Relaxed structures: CeCoSi2

In CeCoSi2, one Si atom in 16 (3-fold site) was replaced by Al, Ga or Ge. All runs used one cell of 32 atoms, in which the atoms and the lattice relaxed.

CeCoSi2 (Cmcm), relaxed in SOGGA (VASP):
{"group": "Cmcm", "cell": {"a": 3.975, "b": 16.278, "c": 3.969}, "sites": [["Ce", "4c", 0, 0.1092, 0.75], ["Co", "4c", 0, 0.3222, 0.75], ["Si", "4c", 0, 0.2497, 0.25], ["Si", "4c", 0, 0.4593, 0.75]]}

Al substituting for Si (3-fold site) in CeCoSi2 (Cmcm), 1 in 16, relaxed in r2SCAN (our DFT code):
32
Lattice="-8.1146 0 0.0033 4.0605 0 -8.0484 2.027 -8.2109 4.0226" pbc="T T T"
Si -2.026 -0.667 -7.04
Al 2.031 -0.714 -7.042
Co -0.005 -5.279 -5.025
Co 4.06 -5.258 -5.035
Si -2.023 -4.112 -5.046
Si 2.02 -4.108 -4.99
Ce -4.039 -1.823 -5.009
Ce -0.017 -1.814 -5.003
Ce -2.019 -6.384 -3.033
Ce 2.022 -6.384 -3.002
Si -4.056 -4.099 -3.016
Si 0.001 -4.1 -3.018
Co -2.025 -2.922 -3.039
Co 2.027 -2.922 -2.997
Si -6.079 -0.662 -3.016
Si -2.033 -0.662 -3.016
Si -0.01 -7.534 -1.005
Si 4.069 -7.517 -0.982
Co -4.058 -5.258 -1.001
Co 0.008 -5.279 -1.01
Si -2.017 -4.108 -1.045
Si 2.025 -4.112 -0.989
Ce -4.073 -1.823 -1.023
Ce 0.02 -1.814 -1.033
Ce -2.029 -6.388 1.007
Ce 2.028 -6.416 1.005
Si -4.098 -4.101 1.019
Si 0.039 -4.101 0.994
Co -2.029 -3.046 1.007
Co -6.086 -2.918 1.008
Si -4.048 -7.534 3.018
Si -0.013 -7.517 2.993

Al substituting for Si (3-fold site) in CeCoSi2 (Cmcm), 1 in 16, relaxed in PBEsol (our DFT code):
32
Lattice="-8.0092 0 0.0024 4.007 0 -8.0027 2.0011 -8.1839 4.0002" pbc="T T T"
Si -2 -0.662 -7.001
Al 2.004 -0.705 -7.002
Co -0.004 -5.271 -4.996
Co 4.007 -5.249 -5.005
Si -1.996 -4.098 -5.015
Si 1.995 -4.094 -4.967
Ce -3.986 -1.808 -4.978
Ce -0.018 -1.8 -4.971
Ce -1.993 -6.372 -3.016
Ce 1.995 -6.372 -2.986
Si -4.004 -4.086 -2.999
Si 0.001 -4.088 -3.001
Co -1.999 -2.904 -3.02
Co 2.001 -2.904 -2.982
Si -6 -0.656 -3.001
Si -2.007 -0.656 -2.998
Si -0.01 -7.514 -1
Si 4.016 -7.493 -0.977
Co 0.005 -5.271 -1.005
Co -4.005 -5.249 -0.996
Si -1.993 -4.094 -1.034
Si 1.998 -4.098 -0.986
Ce -4.022 -1.808 -1.021
Ce 0.02 -1.8 -1.03
Ce -2.003 -6.38 1.001
Ce 2.002 -6.404 1
Si -4.038 -4.088 1.012
Si 0.033 -4.088 0.99
Co -2.003 -3.02 1.001
Co -6.007 -2.901 1.002
Si -3.995 -7.514 3.001
Si -0.012 -7.493 2.976

Al substituting for Si (3-fold site) in CeCoSi2 (Cmcm), 1 in 16, relaxed in SOGGA (VASP):
32
Lattice="-7.954 0 0.002 3.9789 0 -7.9729 1.9875 -8.1722 3.9855" pbc="T T T"
Si -1.987 -0.658 -6.975
Al 1.99 -0.701 -6.976
Co -0.004 -5.27 -4.978
Co 3.979 -5.248 -4.986
Si -1.983 -4.091 -4.997
Ce -3.958 -1.806 -4.959
Ce -0.018 -1.797 -4.953
Si 1.981 -4.087 -4.949
Ce -1.979 -6.363 -3.004
Ce 1.981 -6.363 -2.975
Si -3.976 -4.081 -2.989
Si 0.001 -4.083 -2.989
Co -1.985 -2.893 -3.009
Co 1.987 -2.893 -2.97
Si -5.959 -0.652 -2.99
Si -1.994 -0.652 -2.987
Si -0.011 -7.507 -0.996
Si 3.989 -7.485 -0.972
Co 0.005 -5.27 -1.001
Co -3.978 -5.248 -0.993
Si -1.98 -4.087 -1.03
Si 1.984 -4.091 -0.982
Ce -3.994 -1.806 -1.018
Ce 0.019 -1.797 -1.026
Ce -1.989 -6.371 0.997
Ce 1.988 -6.395 0.996
Si -4.01 -4.084 1.007
Si 0.032 -4.084 0.987
Co -1.989 -3.009 0.997
Co -5.966 -2.891 0.998
Si -3.967 -7.507 2.99
Si -0.012 -7.485 2.964

Ga substituting for Si (3-fold site) in CeCoSi2 (Cmcm), 1 in 16, relaxed in r2SCAN (our DFT code):
32
Lattice="-8.1107 0 0.0019 4.0573 0 -8.0326 2.0267 -8.2118 4.0153" pbc="T T T"
Si -2.026 -0.667 -7.027
Ga 2.029 -0.688 -7.028
Co -0.008 -5.282 -5.012
Co 4.06 -5.264 -5.02
Si -2.024 -4.109 -5.029
Si 2.02 -4.117 -4.994
Ce -4.046 -1.82 -5.011
Ce -0.009 -1.813 -5.006
Ce -2.019 -6.387 -3.023
Ce 2.02 -6.387 -3.001
Si -4.055 -4.098 -3.011
Si 0.001 -4.097 -3.012
Co -2.025 -2.922 -3.02
Co 2.026 -2.922 -3.004
Si -6.079 -0.666 -3.011
Si -2.031 -0.666 -3.011
Si -0.007 -7.535 -1.003
Si 4.064 -7.516 -0.982
Co -4.059 -5.264 -1.003
Co 0.009 -5.282 -1.012
Si -2.019 -4.117 -1.029
Si 2.025 -4.109 -0.995
Ce -4.063 -1.82 -1.01
Ce 0.011 -1.813 -1.017
Ce -2.028 -6.396 1.004
Ce 2.027 -6.414 1.003
Si -4.084 -4.107 1.014
Si 0.028 -4.107 0.995
Co -2.028 -3.034 1.004
Co -6.083 -2.919 1.005
Si -4.049 -7.535 3.012
Si -0.009 -7.516 2.989

Ga substituting for Si (3-fold site) in CeCoSi2 (Cmcm), 1 in 16, relaxed in PBEsol (our DFT code):
32
Lattice="-8.0056 0 0.0013 4.0041 0 -7.9866 2.0007 -8.1839 3.9926" pbc="T T T"
Si -2 -0.662 -6.987
Ga 2.003 -0.679 -6.988
Co -0.006 -5.273 -4.984
Co 4.008 -5.256 -4.991
Si -1.997 -4.095 -4.999
Si 1.995 -4.103 -4.97
Ce -3.994 -1.804 -4.981
Ce -0.009 -1.797 -4.976
Ce -1.993 -6.375 -3.005
Ce 1.994 -6.375 -2.984
Si -4.002 -4.084 -2.994
Si 0 -4.084 -2.995
Co -1.999 -2.904 -3.001
Co 2 -2.904 -2.988
Si -6 -0.66 -2.995
Si -2.005 -0.66 -2.994
Si -0.007 -7.514 -0.998
Si 4.011 -7.494 -0.977
Co -4.007 -5.256 -0.999
Co 0.007 -5.273 -1.006
Si -1.994 -4.103 -1.019
Si 1.998 -4.095 -0.991
Ce -4.011 -1.804 -1.007
Ce 0.01 -1.797 -1.014
Ce -2.002 -6.386 0.999
Ce 2.001 -6.402 0.998
Si -4.027 -4.094 1.007
Si 0.024 -4.094 0.99
Co -2.002 -3.005 0.999
Co -6.004 -2.902 0.999
Si -3.996 -7.514 2.995
Si -0.008 -7.494 2.973

Ga substituting for Si (3-fold site) in CeCoSi2 (Cmcm), 1 in 16, relaxed in SOGGA (VASP):
32
Lattice="-7.9501 0 0.001 3.976 0 -7.9562 1.987 -8.1722 3.9776" pbc="T T T"
Si -1.987 -0.658 -6.961
Ga 1.988 -0.673 -6.961
Co -0.006 -5.272 -4.965
Co 3.98 -5.255 -4.971
Si -1.984 -4.088 -4.979
Si 1.982 -4.095 -4.953
Ce -3.966 -1.801 -4.962
Ce -0.009 -1.795 -4.957
Ce -1.979 -6.365 -2.993
Ce 1.98 -6.365 -2.974
Si -3.975 -4.079 -2.983
Si 0 -4.08 -2.983
Co -1.985 -2.894 -2.989
Co 1.986 -2.894 -2.977
Si -5.958 -0.656 -2.984
Si -1.991 -0.656 -2.982
Si -0.007 -7.508 -0.994
Si 3.983 -7.488 -0.974
Co -3.979 -5.255 -0.996
Co 0.007 -5.272 -1.001
Si -1.981 -4.095 -1.014
Si 1.984 -4.088 -0.987
Ce -3.983 -1.801 -1.004
Ce 0.01 -1.795 -1.01
Ce -1.988 -6.377 0.995
Ce 1.987 -6.392 0.994
Si -3.997 -4.09 1.002
Si 0.022 -4.09 0.987
Co -1.988 -2.989 0.995
Co -5.963 -2.893 0.995
Si -3.968 -7.508 2.983
Si -0.008 -7.488 2.963

Ge substituting for Si (3-fold site) in CeCoSi2 (Cmcm), 1 in 16, relaxed in r2SCAN (our DFT code):
32
Lattice="-8.1137 0 0.0002 4.057 0 -8.0321 2.0283 -8.1918 4.016" pbc="T T T"
Si -2.028 -0.672 -7.028
Ge 2.029 -0.674 -7.028
Co -0.005 -5.267 -5.012
Co 4.061 -5.254 -5.018
Si -2.025 -4.1 -5.024
Si 2.024 -4.108 -5.008
Ce -4.051 -1.809 -5.014
Ce -0.006 -1.805 -5.01
Ce -2.025 -6.385 -3.016
Ce 2.025 -6.385 -3.008
Si -4.057 -4.089 -3.012
Si 0 -4.09 -3.012
Co -2.027 -2.923 -3.013
Co 2.027 -2.923 -3.011
Si -6.083 -0.672 -3.01
Si -2.031 -0.672 -3.014
Si -0.003 -7.517 -1.006
Si 4.06 -7.492 -0.968
Co -4.061 -5.254 -1.006
Co 0.006 -5.267 -1.012
Si -2.024 -4.108 -1.016
Si 2.025 -4.1 -1
Ce -4.062 -1.809 -1.01
Ce 0.006 -1.805 -1.014
Ce -2.028 -6.383 1.004
Ce 2.028 -6.395 1.004
Si -4.07 -4.096 1.011
Si 0.013 -4.096 0.997
Co -2.028 -2.991 1.004
Co -6.085 -2.921 1.004
Si -4.053 -7.517 3.014
Si -0.003 -7.492 2.976

Ge substituting for Si (3-fold site) in CeCoSi2 (Cmcm), 1 in 16, relaxed in PBEsol (our DFT code):
32
Lattice="-8.0097 0 0.0002 4.005 0 -7.9857 2.0023 -8.1644 3.9928" pbc="T T T"
Si -2.002 -0.666 -6.987
Ge 2.003 -0.668 -6.987
Co -0.005 -5.259 -4.984
Co 4.009 -5.245 -4.989
Si -1.999 -4.086 -4.994
Si 1.998 -4.094 -4.981
Ce -3.999 -1.792 -4.985
Ce -0.006 -1.788 -4.981
Ce -1.999 -6.374 -2.999
Ce 1.999 -6.374 -2.99
Si -4.005 -4.075 -2.995
Si 0 -4.076 -2.995
Co -2.001 -2.905 -2.996
Co 2.001 -2.905 -2.994
Si -6.004 -0.667 -2.992
Si -2.005 -0.667 -2.997
Si -0.004 -7.496 -1
Si 4.008 -7.472 -0.964
Co 0.005 -5.259 -1.005
Co -4.009 -5.245 -1.001
Si -1.998 -4.094 -1.008
Si 1.999 -4.086 -0.995
Ce -4.011 -1.792 -1.004
Ce 0.006 -1.788 -1.008
Ce -2.002 -6.373 0.998
Ce 2.002 -6.383 0.998
Si -4.017 -4.083 1.004
Si 0.012 -4.083 0.992
Co -2.002 -2.967 0.998
Co -6.007 -2.903 0.998
Si -4.001 -7.496 2.996
Si -0.004 -7.472 2.96

Ge substituting for Si (3-fold site) in CeCoSi2 (Cmcm), 1 in 16, relaxed in SOGGA (VASP):
32
Lattice="-7.9551 0 0 3.9776 0 -7.9547 1.9888 -8.1516 3.9773" pbc="T T T"
Si -1.989 -0.662 -6.96
Ge 1.989 -0.662 -6.96
Co -0.004 -5.256 -4.965
Co 3.981 -5.244 -4.969
Si -1.986 -4.078 -4.975
Si 1.985 -4.086 -4.963
Ce -3.972 -1.788 -4.965
Ce -0.006 -1.785 -4.962
Ce -1.985 -6.364 -2.987
Ce 1.985 -6.364 -2.979
Si -3.978 -4.07 -2.983
Si 0 -4.071 -2.983
Co -1.988 -2.895 -2.984
Co 1.988 -2.895 -2.982
Si -5.964 -0.663 -2.981
Si -1.992 -0.663 -2.985
Si -0.003 -7.488 -0.995
Si 3.981 -7.465 -0.962
Co 0.004 -5.256 -1.001
Co -3.981 -5.244 -0.997
Si -1.985 -4.086 -1.003
Si 1.986 -4.078 -0.991
Ce -3.983 -1.788 -1.001
Ce 0.006 -1.785 -1.004
Ce -1.989 -6.364 0.994
Ce 1.989 -6.373 0.994
Si -3.988 -4.078 1
Si 0.011 -4.078 0.989
Co -1.989 -2.952 0.994
Co -5.966 -2.893 0.994
Si -3.974 -7.488 2.984
Si -0.003 -7.465 2.951
